Relaxed structures: CdTe

In CdTe, one Cd atom in 12 (site 2 of 2) was replaced by Mg, Al or In. All runs used one cell of 24 atoms, in which the atoms and the lattice relaxed.

CdTe (Pmmn), relaxed in r2SCAN+D4:
{"group": "Pmmn", "origin": 2, "cell": {"a": 4.597, "b": 14.346, "c": 6.76}, "sites": [["Cd", "2a", 0.25, 0.25, 0.0678], ["Cd", "4e", 0.25, 0.6077, 0.4522], ["Te", "2b", 0.25, 0.75, 0.1707], ["Te", "4e", 0.25, 0.0884, 0.3086]]}

Mg substituting for Cd (site 2 of 2) in CdTe (Pmmn), 1 in 12, relaxed in r2SCAN:
24
Lattice="-4.6199 0.0083 -6.904 4.6199 0.0083 -6.904 0 -14.3071 0.0168" pbc="T T T"
Cd 0.005 -9.174 -9.913
Cd -0.009 -5.055 -9.884
Te 0.027 -2.196 -9.206
Te -0.002 -12.031 -9.137
Te 0.004 -7.128 -7.989
Cd -0.019 -14.286 -7.404
Cd -2.31 -7.182 -6.376
Cd 2.31 -7.143 -6.359
Te 2.31 -14.286 -5.806
Te -2.31 -0.064 -5.776
Te -2.31 -9.429 -4.644
Te 2.31 -9.395 -4.633
Te -2.31 -4.922 -4.632
Te 2.31 -4.889 -4.63
Cd -2.31 -12.301 -3.858
Cd 2.31 -12.258 -3.869
Mg -2.31 -2.159 -3.927
Cd 2.31 -2.025 -3.901
Cd -0.005 -9.183 -3.008
Cd 0.009 -5.063 -2.98
Te -0.027 -2.204 -2.302
Te 0.002 -12.04 -2.233
Te -0.004 -7.136 -1.085
Cd 0.019 -14.294 -0.5

Mg substituting for Cd (site 2 of 2) in CdTe (Pmmn), 1 in 12, relaxed in PBEsol:
24
Lattice="-4.584 0.0009 -6.9232 4.584 0.0009 -6.9232 0 -14.0954 0.0019" pbc="T T T"
Cd 0.007 -9.05 -9.849
Cd -0.003 -4.996 -9.833
Te -0.001 -11.906 -9.292
Te 0.014 -2.147 -9.318
Te 0.006 -7.031 -7.934
Cd -0.015 -14.082 -7.507
Cd -2.292 -7.082 -6.341
Cd 2.292 -7.04 -6.319
Te 2.292 -14.083 -5.921
Te -2.292 -0.053 -5.889
Te -2.292 -9.253 -4.556
Te -2.292 -4.9 -4.554
Te 2.292 -9.219 -4.542
Te 2.292 -4.857 -4.543
Cd -2.292 -12.115 -3.989
Cd 2.292 -12.078 -3.996
Mg -2.292 -2.112 -4.011
Cd 2.292 -2.002 -4.004
Cd -0.007 -9.051 -2.925
Cd 0.003 -4.997 -2.91
Te 0.001 -11.907 -2.368
Te -0.014 -2.148 -2.395
Te -0.006 -7.032 -1.011
Cd 0.015 -14.083 -0.584

Mg substituting for Cd (site 2 of 2) in CdTe (Pmmn), 1 in 12, relaxed in r2SCAN+D4:
24
Lattice="-4.5913 0.0286 -6.7512 4.5913 0.0286 -6.7512 0 -14.3142 0.0586" pbc="T T T"
Cd 0.004 -9.14 -9.804
Cd -0.015 -5.028 -9.748
Te 0.031 -2.216 -8.877
Te -0.001 -11.928 -8.743
Te 0.004 -7.109 -7.888
Cd -0.02 -14.254 -7.127
Cd -2.296 -7.19 -6.284
Cd 2.296 -7.141 -6.264
Te 2.296 -14.27 -5.538
Te -2.296 -0.047 -5.549
Te -2.296 -9.502 -4.664
Te 2.296 -9.467 -4.66
Te -2.296 -4.866 -4.637
Te 2.296 -4.823 -4.643
Mg -2.296 -2.162 -3.754
Cd 2.296 -2.008 -3.704
Cd -2.296 -12.31 -3.595
Cd 2.296 -12.262 -3.605
Cd -0.004 -9.169 -3.052
Cd 0.015 -5.056 -2.996
Te -0.031 -2.245 -2.126
Te 0.001 -11.956 -1.992
Te -0.004 -7.138 -1.137
Cd 0.02 -14.283 -0.376

Al substituting for Cd (site 2 of 2) in CdTe (Pmmn), 1 in 12, relaxed in r2SCAN:
24
Lattice="-4.628 -0.0194 -6.8157 4.628 -0.0194 -6.8157 0 -14.352 -0.0382" pbc="T T T"
Cd 0.025 -9.246 -9.881
Cd 0.009 -5.134 -9.948
Te -0.018 -12.094 -8.951
Te 0.098 -2.263 -9.039
Te 0.007 -7.149 -8.012
Cd -0.032 -14.369 -7.267
Cd -2.314 -7.231 -6.359
Cd 2.314 -7.203 -6.392
Te 2.314 -14.34 -5.698
Te -2.314 -0.223 -5.502
Te -2.314 -4.719 -4.785
Te -2.314 -9.554 -4.706
Te 2.314 -9.458 -4.659
Te 2.314 -4.853 -4.725
Cd 2.314 -12.29 -3.778
Cd 2.314 -2.075 -3.804
Cd -2.314 -12.356 -3.743
Al -2.314 -2.229 -3.724
Cd -0.025 -9.227 -3.065
Cd -0.009 -5.115 -3.133
Te -0.098 -2.243 -2.223
Te 0.018 -12.075 -2.136
Te -0.007 -7.13 -1.196
Cd 0.032 -14.35 -0.452

Al substituting for Cd (site 2 of 2) in CdTe (Pmmn), 1 in 12, relaxed in PBEsol:
24
Lattice="-4.5984 -0.0224 -6.8955 4.5984 -0.0224 -6.8955 0 -14.0833 -0.0457" pbc="T T T"
Cd 0.023 -9.076 -9.873
Cd 0.011 -5.034 -9.925
Te 0.071 -2.171 -9.277
Te -0.015 -11.928 -9.226
Te 0.016 -7.022 -7.993
Cd -0.04 -14.099 -7.443
Cd -2.299 -7.108 -6.4
Cd 2.299 -7.063 -6.377
Te 2.299 -14.066 -5.902
Te -2.299 -0.227 -5.686
Te -2.299 -4.754 -4.693
Te -2.299 -9.292 -4.62
Te 2.299 -9.218 -4.569
Te 2.299 -4.829 -4.619
Cd 2.299 -12.062 -3.969
Cd 2.299 -2.024 -3.988
Cd -2.299 -12.133 -3.933
Al -2.299 -2.186 -3.856
Cd -0.023 -9.054 -2.977
Cd -0.011 -5.012 -3.03
Te -0.071 -2.148 -2.381
Te 0.015 -11.906 -2.331
Te -0.016 -7 -1.098
Cd 0.04 -14.076 -0.547

Al substituting for Cd (site 2 of 2) in CdTe (Pmmn), 1 in 12, relaxed in r2SCAN+D4 (doubtful: it relaxed to a cell whose proportions differ from the given one's by over 8%):
24
Lattice="-4.5608 0.0028 -6.2757 4.5608 0.0028 -6.2757 0 -14.4568 0.012" pbc="T T T"
Cd 0.019 -9.344 -9.463
Cd -0.001 -5.147 -9.501
Cd -2.28 -12.281 -9.296
Cd 2.28 -12.324 -9.285
Te 0.132 -2.447 -7.931
Te -0.014 -11.895 -7.696
Te -0.064 -7.213 -7.653
Cd 0.008 -14.433 -6.483
Cd 2.28 -7.276 -6.124
Cd -2.28 -7.259 -5.779
Te 2.28 -14.418 -4.83
Te 2.28 -9.767 -4.751
Te 2.28 -4.69 -4.804
Te -2.28 -4.43 -4.761
Te -2.28 -0.093 -4.776
Te -2.28 -9.943 -4.747
Cd -0.019 -9.347 -3.188
Cd 0.001 -5.15 -3.225
Al -2.28 -2.226 -3.22
Cd 2.28 -2.2 -3.188
Te -0.132 -2.449 -1.655
Te 0.014 -11.898 -1.42
Te 0.064 -7.216 -1.377
Cd -0.008 -14.436 -0.207

In substituting for Cd (site 2 of 2) in CdTe (Pmmn), 1 in 12, relaxed in r2SCAN:
24
Lattice="-4.6556 -0.0091 -6.9007 4.6556 -0.0091 -6.9007 0 -14.4043 -0.0182" pbc="T T T"
Cd -0.02 -5.162 -9.957
Cd -0.003 -9.269 -9.927
Te -0.011 -12.146 -9.201
Te -0.138 -2.313 -9.061
Te 0 -7.203 -8.02
Cd -0.027 -14.367 -7.442
Cd -2.328 -7.254 -6.409
Cd 2.328 -7.215 -6.409
Te 2.328 -14.401 -5.857
Te -2.328 -14.401 -5.79
Te 2.328 -9.459 -4.653
Te -2.328 -4.975 -4.666
Te 2.328 -4.925 -4.69
Te -2.328 -9.474 -4.641
Cd -2.328 -12.315 -3.915
Cd 2.328 -12.34 -3.934
Cd 2.328 -2.062 -3.946
In -2.328 -2.141 -3.746
Cd 0.02 -5.153 -3.056
Cd 0.003 -9.26 -3.026
Te 0.011 -12.137 -2.3
Te 0.138 -2.303 -2.16
Te 0 -7.194 -1.12
Cd 0.027 -14.358 -0.541

In substituting for Cd (site 2 of 2) in CdTe (Pmmn), 1 in 12, relaxed in PBEsol:
24
Lattice="-4.6175 -0.0087 -6.9363 4.6175 -0.0087 -6.9363 0 -14.1502 -0.0177" pbc="T T T"
Cd -0.008 -9.104 -9.884
Cd -0.022 -5.07 -9.912
Te -0.014 -11.97 -9.357
Te -0.177 -2.227 -9.218
Te -0.005 -7.076 -7.976
Cd -0.039 -14.106 -7.541
Cd -2.309 -7.13 -6.378
Cd 2.309 -7.092 -6.388
Te 2.309 -14.131 -5.992
Te -2.309 -0.021 -5.872
Te -2.309 -9.264 -4.551
Te 2.309 -9.253 -4.575
Te -2.309 -4.934 -4.573
Te 2.309 -4.885 -4.612
Cd 2.309 -12.121 -4.053
Cd 2.309 -2.033 -4.116
Cd -2.309 -12.107 -4.024
In -2.309 -2.085 -3.794
Cd 0.022 -5.061 -2.976
Cd 0.008 -9.095 -2.948
Te 0.014 -11.961 -2.421
Te 0.177 -2.218 -2.282
Te 0.005 -7.067 -1.039
Cd 0.039 -14.098 -0.604

In substituting for Cd (site 2 of 2) in CdTe (Pmmn), 1 in 12, relaxed in r2SCAN+D4 (doubtful: it relaxed to a cell whose proportions differ from the given one's by over 8%):
24
Lattice="-4.6234 0.0313 -6.349 4.6234 0.0313 -6.349 0 -14.4106 0.0677" pbc="T T T"
Cd 0.013 -9.266 -9.564
Cd -0.019 -5.068 -9.535
Cd -2.312 -12.232 -9.406
Cd 2.312 -12.19 -9.37
Te -0.068 -2.473 -7.864
Te -0.017 -11.811 -7.83
Te -0.009 -7.178 -7.705
Cd -0.003 -14.326 -6.526
Cd 2.312 -7.198 -6.111
Cd -2.312 -7.25 -6.05
Te 2.312 -14.371 -4.902
Te -2.312 -14.315 -4.879
Te -2.312 -9.78 -4.771
Te 2.312 -9.704 -4.753
Te 2.312 -4.672 -4.758
Te -2.312 -4.694 -4.743
Cd -0.013 -9.297 -3.215
Cd 0.019 -5.099 -3.186
In -2.312 -2.191 -3.168
Cd 2.312 -2.095 -3.168
Te 0.017 -11.842 -1.481
Te 0.068 -2.504 -1.515
Te 0.009 -7.209 -1.356
Cd 0.003 -14.358 -0.177
